Relaxed structures: Fe

Films of Fe with (110) faces were cut to different thicknesses. Each has the bulk's composition, and bare surfaces. The in-plane lattice was held at the bulk's, and all atoms relaxed.

The (110) surface of Fe (Fm-3m), 4.8 Å film, relaxed in PBEsol (VASP) (doubtful):
4
Lattice="2.4062 0 0 0 3.403 0 0 0 16.6087" pbc="T T F"
Fe 1.203 1.701 6.655
Fe 0 0 7.632
Fe 1.203 1.701 8.977
Fe 0 0 9.954

The (110) surface of Fe (Fm-3m), 7.2 Å film, relaxed in PBEsol (VASP) (doubtful):
6
Lattice="2.4062 0 0 0 3.403 0 0 0 19.0145" pbc="T T F"
Fe 1.203 1.701 6.639
Fe 0 0 7.636
Fe 1.203 1.701 8.918
Fe 0 0 10.097
Fe 1.203 1.701 11.379
Fe 0 0 12.375

The (110) surface of Fe (Fm-3m), 9.6 Å film, relaxed in PBEsol (VASP) (doubtful):
8
Lattice="2.4062 0 0 0 3.403 0 0 0 21.4204" pbc="T T F"
Fe 1.203 1.701 6.632
Fe 0 0 7.645
Fe 1.203 1.701 8.92
Fe 0 0 10.095
Fe 1.203 1.701 11.325
Fe 0 0 12.5
Fe 1.203 1.701 13.775
Fe 0 0 14.789

The (110) surface of Fe (Fm-3m), 12.0 Å film, relaxed in PBEsol (VASP) (doubtful):
10
Lattice="2.4062 0 0 0 3.403 0 0 0 23.8262" pbc="T T F"
Fe 1.203 1.701 6.628
Fe 0 0 7.656
Fe 1.203 1.701 8.907
Fe 0 0 10.106
Fe 1.203 1.701 11.322
Fe 0 0 12.504
Fe 1.203 1.701 13.72
Fe 0 0 14.92
Fe 1.203 1.701 16.17
Fe 0 0 17.198
